Relaxed structures: Ti2MoAl3

In Ti2MoAl3, a fraction x of the Mo atoms was replaced by W. Every composition used one cell of 12 atoms with 2 of these sites, and the atoms and the lattice relaxed.

Ti2MoAl3 (P2/m), relaxed in r2SCAN (our DFT code):
{"group": "P2/m", "cell": {"a": 4.057, "b": 4.213, "c": 5.837, "beta": 110.31}, "sites": [["Al", "1e", 0.5, 0.5, 0], ["Al", "2n", 0.1644, 0.5, 0.3288], ["Mo", "1a", 0, 0, 0], ["Ti", "2m", 0.3387, 0, 0.6775]]}

Ti2MoAl3 (P2/m), relaxed in PBEsol (our DFT code):
{"group": "P2/m", "cell": {"a": 4.05, "b": 4.195, "c": 5.787, "beta": 110.45}, "sites": [["Al", "1e", 0.5, 0.5, 0], ["Al", "2n", 0.1647, 0.5, 0.3294], ["Mo", "1a", 0, 0, 0], ["Ti", "2m", 0.3389, 0, 0.6779]]}

Ti2MoAl3 (P2/m), relaxed in N12 (VASP):
{"group": "P2/m", "cell": {"a": 3.986, "b": 4.206, "c": 5.877, "beta": 109.81}, "sites": [["Al", "1e", 0.5, 0.5, 0], ["Al", "2n", 0.1633, 0.5, 0.3265], ["Mo", "1a", 0, 0, 0], ["Ti", "2m", 0.3411, 0, 0.6821]]}

Ti2MoAl3 (P2/m), relaxed in r2SCAN+D3(BJ) (our DFT code):
{"group": "P2/m", "cell": {"a": 4.035, "b": 4.188, "c": 5.804, "beta": 110.32}, "sites": [["Al", "1e", 0.5, 0.5, 0], ["Al", "2n", 0.1646, 0.5, 0.3292], ["Mo", "1a", 0, 0, 0], ["Ti", "2m", 0.3384, 0, 0.6768]]}

Ti2MoAl3 (P2/m), relaxed in HISS (our DFT code):
{"group": "P2/m", "cell": {"a": 4.003, "b": 4.201, "c": 5.871, "beta": 109.93}, "sites": [["Al", "1e", 0.5, 0.5, 0], ["Al", "2n", 0.163, 0.5, 0.3259], ["Mo", "1a", 0, 0, 0], ["Ti", "2m", 0.3382, 0, 0.6758]]}

Ti2MoAl3 (P2/m), relaxed in HSE06 (our DFT code):
{"group": "P2/m", "cell": {"a": 4.044, "b": 4.211, "c": 5.834, "beta": 110.28}, "sites": [["Al", "1e", 0.5, 0.5, 0], ["Al", "2n", 0.1635, 0.5, 0.3271], ["Mo", "1a", 0, 0, 0], ["Ti", "2m", 0.3391, 0, 0.6776]]}

Ti4MoWAl6 (C2/m), relaxed in PBEsol (our DFT code):
{"group": "C2/m", "cell": {"a": 8.096, "b": 8.378, "c": 5.805, "beta": 110.38}, "sites": [["Al", "4e", 0.25, 0.25, 0], ["Al", "8j", 0.0823, 0.25, 0.3292], ["Mo", "2b", 0, 0.5, 0], ["Ti", "4i", 0.1693, 0.5, 0.6778], ["Ti", "4i", 0.1697, 0, 0.6781], ["W", "2a", 0, 0, 0]]}

Ti4MoWAl6 (C2/m), relaxed in N12 (VASP):
{"group": "C2/m", "cell": {"a": 7.981, "b": 8.411, "c": 5.881, "beta": 109.82}, "sites": [["Al", "4e", 0.25, 0.25, 0], ["Al", "8j", 0.0815, 0.25, 0.3258], ["Mo", "2b", 0, 0.5, 0], ["Ti", "4i", 0.1702, 0.5, 0.682], ["Ti", "4i", 0.1709, 0, 0.6823], ["W", "2a", 0, 0, 0]]}

Ti4MoWAl6 (C2/m), relaxed in r2SCAN+D3(BJ) (our DFT code):
{"group": "C2/m", "cell": {"a": 8.061, "b": 8.36, "c": 5.824, "beta": 110.22}, "sites": [["Al", "4e", 0.25, 0.25, 0], ["Al", "8j", 0.0822, 0.2499, 0.3288], ["Mo", "2b", 0, 0.5, 0], ["Ti", "4i", 0.169, 0.5, 0.6767], ["Ti", "4i", 0.1694, 0, 0.6771], ["W", "2a", 0, 0, 0]]}

Ti4MoWAl6 (C2/m), relaxed in HISS (our DFT code):
{"group": "C2/m", "cell": {"a": 7.986, "b": 8.397, "c": 5.894, "beta": 109.77}, "sites": [["Al", "4e", 0.25, 0.25, 0], ["Al", "8j", 0.0812, 0.2499, 0.325], ["Mo", "2b", 0, 0.5, 0], ["Ti", "4i", 0.1688, 0.5, 0.6757], ["Ti", "4i", 0.1692, 0, 0.6764], ["W", "2a", 0, 0, 0]]}

Ti4MoWAl6 (C2/m), relaxed in HSE06 (our DFT code):
{"group": "C2/m", "cell": {"a": 8.062, "b": 8.408, "c": 5.869, "beta": 110.08}, "sites": [["Al", "4e", 0.25, 0.25, 0], ["Al", "8j", 0.0816, 0.25, 0.3264], ["Mo", "2b", 0, 0.5, 0], ["Ti", "4i", 0.1689, 0.5, 0.6771], ["Ti", "4i", 0.1695, 0, 0.6776], ["W", "2a", 0, 0, 0]]}

Ti2WAl3 (P2/m), relaxed in r2SCAN (our DFT code):
{"group": "P2/m", "cell": {"a": 4.038, "b": 4.186, "c": 5.902, "beta": 109.97}, "sites": [["Al", "1e", 0.5, 0.5, 0], ["Al", "2n", 0.164, 0.5, 0.3282], ["Ti", "2m", 0.3389, 0, 0.6777], ["W", "1a", 0, 0, 0]]}

Ti2WAl3 (P2/m), relaxed in PBEsol (our DFT code):
{"group": "P2/m", "cell": {"a": 4.044, "b": 4.177, "c": 5.831, "beta": 110.26}, "sites": [["Al", "1e", 0.5, 0.5, 0], ["Al", "2n", 0.1646, 0.5, 0.3292], ["Ti", "2m", 0.3391, 0, 0.6781], ["W", "1a", 0, 0, 0]]}

Ti2WAl3 (P2/m), relaxed in N12 (VASP):
{"group": "P2/m", "cell": {"a": 3.992, "b": 4.2, "c": 5.897, "beta": 109.77}, "sites": [["Al", "1e", 0.5, 0.5, 0], ["Al", "2n", 0.1628, 0.5, 0.3253], ["Ti", "2m", 0.3412, 0, 0.6825], ["W", "1a", 0, 0, 0]]}

Ti2WAl3 (P2/m), relaxed in r2SCAN+D3(BJ) (our DFT code):
{"group": "P2/m", "cell": {"a": 4.021, "b": 4.164, "c": 5.86, "beta": 110.04}, "sites": [["Al", "1e", 0.5, 0.5, 0], ["Al", "2n", 0.1643, 0.5, 0.3286], ["Ti", "2m", 0.3385, 0, 0.6769], ["W", "1a", 0, 0, 0]]}

Ti2WAl3 (P2/m), relaxed in HISS (our DFT code):
{"group": "P2/m", "cell": {"a": 3.98, "b": 4.188, "c": 5.929, "beta": 109.61}, "sites": [["Al", "1e", 0.5, 0.5, 0], ["Al", "2n", 0.1622, 0.5, 0.3245], ["Ti", "2m", 0.3382, 0, 0.6762], ["W", "1a", 0, 0, 0]]}

Ti2WAl3 (P2/m), relaxed in HSE06 (our DFT code):
{"group": "P2/m", "cell": {"a": 4.025, "b": 4.192, "c": 5.9, "beta": 109.94}, "sites": [["Al", "1e", 0.5, 0.5, 0], ["Al", "2n", 0.1632, 0.5, 0.3265], ["Ti", "2m", 0.3385, 0, 0.6773], ["W", "1a", 0, 0, 0]]}
